Nb3CO2 (P-3m1)

This crystal was modelled from Nb3CN2 (P-3m1; itself made from NbN by substitution) by replacing N by O.

PBEsol: plane-wave DFT (VASP), gave the structure
MACE-MPA-0: machine-learned potential, relaxed for itself

Computing times, on virtual CPUs of a shared server
Method | k-points | One run
PBEsol (VASP) | 14×14×5 | 91 s on 1 CPU
r2SCAN (VASP) | 14×14×5 | 4.7 min on 1 CPU
MACE-MPA-0 | n/a | under 1 s on 1 CPU
One run is the wall time to compute the 6-atom cell from scratch, at fixed geometry with those k-points, plus any analysis of its bands, orbitals and charges, which differs between methods.

A machine-learned potential finds that this structure, once disturbed, distorts and gains at least 112 meV per atom. The density of states is a broadened average over interpolated bands, and can be 20% or more from the value at the Fermi level itself. The formation energy's elemental references include diamond-cubic C.

Trigonal, P-3m1 (No. 164), with a = 3.047 Å, c = 8.248 Å
C 1a (0, 0, 0)
O 2d (1/3, 2/3, 0.324)
Nb 1b (0, 0, 1/2), 2d (2/3, 1/3, 0.141)

Property | Method and value
Formation energy (eV/atom) | PBEsol gives −1.351, MACE-MPA-0 gives −1.359
Volume per atom (Å³) | PBEsol gives 11.05, MACE-MPA-0 gives 11.27
Bulk modulus (GPa) | MACE-MPA-0 gives 239
Density of states at E_F (states/eV per atom) | PBEsol gives 0.38

It has no band gap in PBEsol, and the states at the Fermi level are mainly Nb d.

At 0 K, MACE-MPA-0 finds it unstable, with imaginary vibration in a supercell of 24 atoms (down to 148i cm⁻¹).